Relaxed structures: MgZn3O4

In MgZn3O4, one Zn atom in 12 was replaced by Al or Cu. All runs used one cell of 32 atoms, in which the atoms and the lattice relaxed.

Al substituting for Zn in MgZn3O4 (P-43m), 1 in 12, spin-polarized, relaxed in PBE (VASP):
{"group": "I-42m", "cell": {"a": 9.245, "c": 9.214}, "sites": [["Al", "2a", 0, 0, 0], ["Mg", "8i", 0.2492, 0.2492, 0.0002], ["O", "8i", 0.1146, 0.1146, 0.8894], ["O", "8i", 0.1271, 0.1271, 0.3759], ["O", "16j", 0.1264, 0.3726, 0.6248], ["Zn", "2b", 0, 0, 0.5], ["Zn", "4c", 0, 0.5, 0], ["Zn", "16j", 0.0012, 0.2503, 0.2504]]}

Cu substituting for Zn in MgZn3O4 (P-43m), 1 in 12, spin-polarized, relaxed in PBE (VASP):
{"group": "I-42m", "cell": {"a": 9.304, "c": 9.089}, "sites": [["Cu", "2a", 0, 0, 0], ["Mg", "8i", 0.2464, 0.2464, 0.5016], ["O", "8i", 0.1245, 0.1245, 0.3731], ["O", "8i", 0.1291, 0.1291, 0.8818], ["O", "16j", 0.1241, 0.3723, 0.6247], ["Zn", "2b", 0, 0, 0.5], ["Zn", "4c", 0, 0.5, 0], ["Zn", "16j", 0, 0.2491, 0.2455]]}
